Computed properties of In3Ga5P7Sb (Pm)

The starting structure is that of GaP (F-43m), with 3/8 of the Ga replaced by In and 1/8 of the P replaced by Sb in one ordered arrangement.

We optimised the atoms and lattice with plane-wave r2SCAN in VASP, keeping the symmetry. We then ran the hybrid HSE06 (VASP) on the result. For comparison we relaxed it with PBEsol (VASP).

Computing times, on virtual CPUs of a shared Intel Xeon server
Method | k-points | One run
r2SCAN (VASP) | 4×6×2 | 4 min on 6 CPUs
PBEsol (VASP) | 4×6×2 | 3.9 min on 4 CPUs
mBEEF (VASP) | 4×6×2 | 4.6 min on 4 CPUs
LAK (VASP) | 4×6×2 | 5.2 min on 4 CPUs
HSEsol (VASP) | 2×4×1 | 3.1 min on 16 CPUs
HSE06 (VASP) | 2×4×1 | 5 min on 16 CPUs
One run is the wall time to compute the 16-atom cell from scratch, at fixed geometry with those k-points, plus any analysis of its bands, orbitals and charges, which differs between methods.

Spin-orbit coupling is left out of the properties listed below, though the crystal holds Sb. The formation energy's elemental references include orthorhombic P. Optical values are for the mean permittivity over polarisations, from direct transitions, broadened by 0.1 eV or more, and lack excitons, local fields and phonons. They have a k-mesh of their own (6×8×4), which can leave them a few per cent off. In tests on transparent crystals, the index at 589 nm was typically 11% too high in PBEsol and 6% too high in r2SCAN.

The crystal is monoclinic (Pm). Its primitive cell in extended XYZ format, in Å:
16
Lattice="6.9868 0 0.004 0 4.0223 0 -2.3215 0 13.2405" pbc="T T T"
P 0.002 0 2.5
P 4.784 0 5.642
P -0.033 0 12.614
P 3.488 2.011 2.527
P 1.033 2.011 5.571
P -1.146 2.011 8.911
P 3.52 2.011 12.701
Ga 0.002 0 0.167
Ga 4.688 0 3.26
Ga 3.473 2.011 0.122
Ga 1.132 2.011 3.227
Ga 5.816 2.011 6.496
In 2.346 0 6.323
In -0.143 0 10.039
In 3.686 2.011 10.183
Sb 2.341 0 9.051

Property | r2SCAN | HSE06 | PBEsol
Band gap (eV) | 0.00 | 0.33 | 0.00
Formation energy (eV/atom) | −0.345 | n/a | −0.223
Volume per atom (Å³) | 23.26 | n/a | 23.01
Reflectance at 589 nm (%) | 34.0 | n/a | 38.6

It has no band gap in r2SCAN. The tight-binding model GFN1-xTB has no result, as it failed a test of convergence.

At 0 K, the machine-learned potential PET-OMat-S finds no imaginary vibration in a supercell of 32 atoms.